Relaxed structures: LiBiO3

In LiBiO3, every O atom was replaced by S or Se. Each began in the structure of LiBiO3, and the atoms and the lattice relaxed within its symmetry.

LiBiS3 (R-3c), unstable to distortion according to a learned potential, relaxed in PBEsol (VASP):
{"group": "R-3c", "cell": {"a": 7.226, "c": 14.341}, "sites": [["Bi", "6b", 0, 0, 0], ["Li", "6a", 0, 0, 0.25], ["S", "18e", 0, 0.3262, 0.25]]}
